Relaxed structures: PdSe

Films of PdSe with (11-20) faces were cut to different thicknesses. Each has the bulk's composition, and bare surfaces. The in-plane lattice was held at the bulk's, and all atoms relaxed.

The (11-20) surface of PdSe (P63/mmc), 3.8 Å film, relaxed in PBEsol:
8
Lattice="5.6421 0 0 0 6.6177 0 0 0 14.9104" pbc="T T F"
Se 4.232 1.654 6.277
Se 1.411 4.964 6.277
Pd 0 0 7.456
Pd 2.821 0 7.456
Pd 0 3.309 7.455
Pd 2.821 3.309 7.455
Se 1.411 1.655 8.633
Se 4.232 4.963 8.633

The (11-20) surface of PdSe (P63/mmc), 5.7 Å film, relaxed in PBEsol:
12
Lattice="5.6421 0 0 0 6.6177 0 0 0 16.8207" pbc="T T F"
Se 4.232 1.242 6.551
Se 1.411 5.375 6.551
Pd 0 3.309 6.743
Pd 2.821 3.309 6.743
Pd 0 0 8.41
Pd 2.821 0 8.41
Se 1.411 2.081 8.41
Se 4.232 4.536 8.41
Pd 0 3.309 10.078
Pd 2.821 3.309 10.078
Se 4.232 1.242 10.27
Se 1.411 5.375 10.27

The (11-20) surface of PdSe (P63/mmc), 7.6 Å film, relaxed in PBEsol:
16
Lattice="5.6421 0 0 0 6.6177 0 0 0 18.7311" pbc="T T F"
Se 4.232 1.3 6.473
Se 1.411 5.318 6.473
Pd 0 3.309 6.872
Pd 2.821 3.309 6.872
Pd 0 0 8.263
Pd 2.821 0 8.263
Se 1.411 2.155 8.619
Se 4.232 4.463 8.619
Se 4.232 1.154 10.112
Se 1.411 5.463 10.112
Pd 0 3.309 10.469
Pd 2.821 3.309 10.469
Pd 0 0 11.859
Pd 2.821 0 11.859
Se 1.411 2.009 12.258
Se 4.232 4.609 12.258
